Relaxed structures from a DFT study of interstitial Si in MoSe2 (P63/mmc)

They can include metastable forms and reference structures, such as a clean host or a free molecule. Learned potentials proposed many of the starting structures, and made any amorphous part.

A periodic cell (Mo18Se36Si, charge -1, net moment 1 μB), relaxed in DD-RSH-CAM:
55
Lattice="9.916 0 0 4.958 8.5875 0 0 0 13.0926" pbc="T T T"
Se 1.67 0.94 1.486
Se 4.963 0.931 1.498
Se 8.253 0.938 1.49
Se 3.316 3.82 1.505
Se 6.592 3.812 1.503
Se 9.919 3.821 1.492
Se 4.946 6.657 1.502
Se 8.282 6.676 1.482
Se 11.558 6.673 1.509
Mo 3.326 1.905 3.117
Mo 6.597 1.894 3.124
Mo 9.909 1.89 3.106
Mo 8.243 4.782 3.108
Mo 11.577 4.766 3.131
Mo 6.621 7.588 3.102
Mo 13.21 7.613 3.13
Mo 4.951 4.76 3.151
Mo 9.909 7.62 3.153
Se 1.705 0.894 4.675
Se 8.241 0.935 4.729
Se 9.891 3.858 4.7
Se 4.963 0.952 4.783
Se 3.306 3.805 4.787
Se 6.615 3.808 4.776
Se 4.963 6.676 4.777
Se 8.255 6.663 4.776
Se 11.574 6.67 4.787
Se 10.192 2.001 6.728
Se 4.949 4.771 8.344
Se 3.27 1.889 8.359
Se 6.638 1.882 8.355
Se 8.287 4.754 8.363
Se 11.525 4.751 8.363
Se 9.898 7.625 8.365
Se 6.601 7.668 8.356
Se 13.211 7.675 8.355
Si 9.839 1.917 8.8
Mo 4.952 0.98 9.986
Mo 3.29 3.813 9.973
Mo 6.618 3.806 9.973
Mo 4.949 6.702 9.972
Mo 8.226 6.666 9.992
Mo 11.587 6.668 9.987
Mo 1.73 0.916 10.085
Mo 8.158 0.896 10.108
Mo 9.918 3.933 10.109
Se 9.904 1.909 11.649
Se 4.955 4.772 11.576
Se 9.905 7.629 11.587
Se 3.344 1.938 11.658
Se 6.541 1.94 11.664
Se 8.192 4.798 11.661
Se 11.625 4.798 11.666
Se 6.595 7.58 11.654
Se 13.214 7.562 11.666

A periodic cell (Mo18Se36Si, charge -2), relaxed in DD-RSH-CAM:
55
Lattice="9.916 0 0 4.958 8.5875 0 0 0 13.0926" pbc="T T T"
Se 1.666 0.941 1.479
Se 4.955 0.93 1.485
Se 8.25 0.938 1.48
Se 3.319 3.818 1.496
Se 6.598 3.815 1.495
Se 9.917 3.819 1.479
Se 4.957 6.658 1.495
Se 8.275 6.675 1.482
Se 11.551 6.674 1.486
Mo 3.319 1.897 3.108
Mo 6.588 1.894 3.108
Mo 9.911 1.893 3.101
Mo 4.957 4.76 3.137
Mo 8.255 4.778 3.105
Mo 11.57 4.773 3.109
Mo 6.621 7.603 3.104
Mo 9.908 7.619 3.141
Mo 13.205 7.603 3.108
Se 1.699 0.915 4.693
Se 8.222 0.919 4.697
Se 9.914 3.861 4.699
Se 4.957 0.947 4.775
Se 3.303 3.807 4.77
Se 6.618 3.802 4.768
Se 4.957 6.677 4.767
Se 8.256 6.665 4.772
Se 11.568 6.668 4.775
Se 9.938 1.917 6.719
Se 4.96 4.778 8.347
Se 3.25 1.886 8.368
Se 6.659 1.883 8.367
Se 8.304 4.746 8.372
Se 11.522 4.742 8.37
Se 9.902 7.627 8.374
Se 6.605 7.689 8.372
Se 13.224 7.693 8.367
Si 9.919 1.919 8.815
Mo 4.959 0.988 9.988
Mo 3.303 3.818 9.973
Mo 6.624 3.811 9.978
Mo 4.957 6.705 9.979
Mo 8.226 6.663 10.001
Mo 11.599 6.671 9.989
Mo 1.745 0.906 10.131
Mo 8.183 0.912 10.125
Mo 9.915 3.933 10.13
Se 4.959 4.775 11.581
Se 9.912 7.632 11.585
Se 6.549 1.944 11.667
Se 9.916 1.914 11.674
Se 3.369 1.955 11.666
Se 8.189 4.8 11.671
Se 11.642 4.804 11.665
Se 6.599 7.564 11.672
Se 13.221 7.568 11.668

A periodic cell (Mo18Se36Si, charge +4), relaxed in DD-RSH-CAM:
55
Lattice="9.916 0 0 4.958 8.5875 0 0 0 13.0926" pbc="T T T"
Si 3.315 1.917 0.571
Se 1.529 0.882 1.597
Se 5.098 0.865 1.574
Se 6.638 3.834 1.637
Se 9.888 3.836 1.634
Se 3.299 3.994 1.57
Se 8.264 6.646 1.632
Se 11.559 6.676 1.648
Se 8.265 0.966 1.669
Se 4.968 6.679 1.665
Mo 3.305 1.908 3.243
Mo 6.61 1.944 3.281
Mo 9.91 1.946 3.286
Mo 4.989 4.753 3.28
Mo 8.259 4.766 3.291
Mo 11.525 4.755 3.284
Mo 6.64 7.606 3.286
Mo 9.879 7.6 3.284
Mo 13.211 7.627 3.296
Se 1.678 0.968 4.898
Se 4.94 0.962 4.892
Se 8.261 0.969 4.928
Se 3.304 3.799 4.894
Se 4.971 6.67 4.928
Se 11.551 6.669 4.934
Se 6.611 3.817 4.952
Se 9.914 3.818 4.957
Se 8.264 6.672 4.959
Se 3.305 1.907 8.234
Se 6.614 1.903 8.171
Se 9.912 1.901 8.172
Se 4.957 4.776 8.169
Se 8.265 4.771 8.19
Se 11.566 4.78 8.165
Se 6.605 7.63 8.173
Se 9.921 7.626 8.168
Se 13.217 7.628 8.183
Mo 1.603 0.925 9.83
Mo 5.02 0.917 9.828
Mo 8.268 0.966 9.819
Mo 6.603 3.813 9.813
Mo 9.935 3.812 9.814
Mo 3.304 3.891 9.826
Mo 4.971 6.678 9.818
Mo 8.268 6.699 9.815
Mo 11.564 6.678 9.816
Se 3.309 1.913 11.316
Se 8.263 4.769 11.441
Se 13.218 7.628 11.45
Se 6.634 1.912 11.457
Se 9.891 1.911 11.458
Se 4.975 4.788 11.458
Se 11.546 4.791 11.467
Se 6.602 7.607 11.461
Se 9.923 7.6 11.469

A periodic cell (Mo18Se36Si), relaxed in DD-RSH-CAM:
55
Lattice="9.916 0 0 4.958 8.5875 0 0 0 13.0926" pbc="T T T"
Se 1.669 0.971 1.692
Se 4.959 0.969 1.701
Se 8.269 0.956 1.68
Se 3.316 3.813 1.695
Se 6.6 3.811 1.69
Se 9.915 3.825 1.691
Se 4.955 6.695 1.684
Se 8.267 6.678 1.685
Se 11.56 6.677 1.691
Mo 9.921 1.914 3.332
Mo 4.959 4.757 3.344
Mo 8.249 4.767 3.321
Mo 11.568 4.763 3.325
Mo 6.622 7.641 3.325
Mo 9.905 7.63 3.325
Mo 13.207 7.634 3.326
Mo 3.321 1.923 3.366
Mo 6.598 1.922 3.357
Se 4.965 0.946 4.984
Se 1.656 0.959 4.974
Se 8.269 0.959 4.966
Se 3.307 3.833 4.985
Se 6.604 3.821 4.979
Se 9.913 3.826 4.96
Se 4.963 6.688 4.957
Se 8.264 6.678 4.961
Se 11.56 6.677 4.961
Se 3.314 1.911 8.125
Se 6.61 1.91 8.125
Se 9.911 1.899 8.129
Se 4.96 4.761 8.126
Se 8.27 4.766 8.107
Se 11.566 4.754 8.101
Se 6.605 7.628 8.12
Se 9.909 7.642 8.101
Se 13.217 7.628 8.112
Mo 9.915 3.831 9.742
Mo 8.276 6.665 9.73
Mo 11.552 6.664 9.719
Mo 8.252 0.946 9.761
Mo 1.666 0.954 9.76
Mo 4.969 0.958 9.761
Mo 3.305 3.825 9.761
Mo 6.625 3.821 9.765
Mo 4.952 6.673 9.754
Se 3.313 1.91 11.395
Se 6.607 1.909 11.401
Se 9.919 1.893 11.402
Se 4.959 4.762 11.395
Se 8.274 4.776 11.396
Se 11.558 4.775 11.391
Se 6.605 7.631 11.405
Se 9.915 7.619 11.385
Se 13.205 7.616 11.394
Si 4.956 8.586 13.09
